Relaxed structures: SrS2

Hydrostatic pressure was applied to SrS2. The atoms and the lattice relaxed at each pressure.

SrS2 (I4/mcm), relaxed in r2SCAN (VASP):
{"group": "I4/mcm", "cell": {"a": 6.128, "c": 7.683}, "sites": [["S", "8h", 0.1214, 0.3786, 0], ["Sr", "4a", 0, 0, 0.25]]}

SrS2 (I4/mcm), relaxed in LDA (GPAW):
{"group": "I4/mcm", "cell": {"a": 5.97, "c": 7.516}, "sites": [["S", "8h", 0.1247, 0.3753, 0], ["Sr", "4a", 0, 0, 0.25]]}

SrS2 (I4/mcm), relaxed in HSE12 (VASP):
{"group": "I4/mcm", "cell": {"a": 6.108, "c": 7.677}, "sites": [["S", "8h", 0.1205, 0.3795, 0], ["Sr", "4a", 0, 0, 0.25]]}

SrS2 (I4/mcm), relaxed in PBEsol+D3(BJ) (SIESTA):
{"group": "I4/mcm", "cell": {"a": 5.973, "c": 7.54}, "sites": [["S", "8h", 0.1261, 0.3739, 0], ["Sr", "4a", 0, 0, 0.25]]}

SrS2 (I4/mcm), at 1.5 GPa, relaxed in r2SCAN (VASP):
{"group": "I4/mcm", "cell": {"a": 6.079, "c": 7.601}, "sites": [["S", "8h", 0.122, 0.378, 0], ["Sr", "4a", 0, 0, 0.25]]}

SrS2 (I4/mcm), at 1.5 GPa, relaxed in PBEsol (VASP):
{"group": "I4/mcm", "cell": {"a": 5.988, "c": 7.536}, "sites": [["S", "8h", 0.1241, 0.3759, 0], ["Sr", "4a", 0, 0, 0.25]]}

SrS2 (I4/mcm), at 1.5 GPa, relaxed in HSE12 (VASP):
{"group": "I4/mcm", "cell": {"a": 6.058, "c": 7.595}, "sites": [["S", "8h", 0.1212, 0.3788, 0], ["Sr", "4a", 0, 0, 0.25]]}

SrS2 (I4/mcm), at 1.5 GPa, relaxed in PBEsol+D3(BJ) (SIESTA):
{"group": "I4/mcm", "cell": {"a": 5.931, "c": 7.468}, "sites": [["S", "8h", 0.1266, 0.3734, 0], ["Sr", "4a", 0, 0, 0.25]]}

SrS2 (I4/mcm), at 3 GPa, relaxed in r2SCAN (VASP):
{"group": "I4/mcm", "cell": {"a": 6.036, "c": 7.528}, "sites": [["S", "8h", 0.1225, 0.3775, 0], ["Sr", "4a", 0, 0, 0.25]]}

SrS2 (I4/mcm), at 3 GPa, relaxed in PBEsol (VASP):
{"group": "I4/mcm", "cell": {"a": 5.946, "c": 7.466}, "sites": [["S", "8h", 0.1246, 0.3754, 0], ["Sr", "4a", 0, 0, 0.25]]}

SrS2 (I4/mcm), at 3 GPa, relaxed in HSE12 (VASP):
{"group": "I4/mcm", "cell": {"a": 6.014, "c": 7.521}, "sites": [["S", "8h", 0.1217, 0.3783, 0], ["Sr", "4a", 0, 0, 0.25]]}

SrS2 (I4/mcm), at 3 GPa, relaxed in PBEsol+D3(BJ) (SIESTA):
{"group": "I4/mcm", "cell": {"a": 5.893, "c": 7.402}, "sites": [["S", "8h", 0.127, 0.373, 0], ["Sr", "4a", 0, 0, 0.25]]}

SrS2 (I4/mcm), at 4.5 GPa, relaxed in r2SCAN (VASP):
{"group": "I4/mcm", "cell": {"a": 5.997, "c": 7.461}, "sites": [["S", "8h", 0.1229, 0.3771, 0], ["Sr", "4a", 0, 0, 0.25]]}

SrS2 (I4/mcm), at 4.5 GPa, relaxed in PBEsol (VASP):
{"group": "I4/mcm", "cell": {"a": 5.908, "c": 7.402}, "sites": [["S", "8h", 0.1251, 0.3749, 0], ["Sr", "4a", 0, 0, 0.25]]}

SrS2 (I4/mcm), at 4.5 GPa, relaxed in LDA (GPAW):
{"group": "I4/mcm", "cell": {"a": 5.857, "c": 7.324}, "sites": [["S", "8h", 0.1261, 0.3739, 0], ["Sr", "4a", 0, 0, 0.25]]}

SrS2 (I4/mcm), at 4.5 GPa, relaxed in HSE12 (VASP):
{"group": "I4/mcm", "cell": {"a": 5.974, "c": 7.455}, "sites": [["S", "8h", 0.1222, 0.3778, 0], ["Sr", "4a", 0, 0, 0.25]]}

SrS2 (I4/mcm), at 4.5 GPa, relaxed in PBEsol+D3(BJ) (SIESTA):
{"group": "I4/mcm", "cell": {"a": 5.859, "c": 7.341}, "sites": [["S", "8h", 0.1274, 0.3726, 0], ["Sr", "4a", 0, 0, 0.25]]}
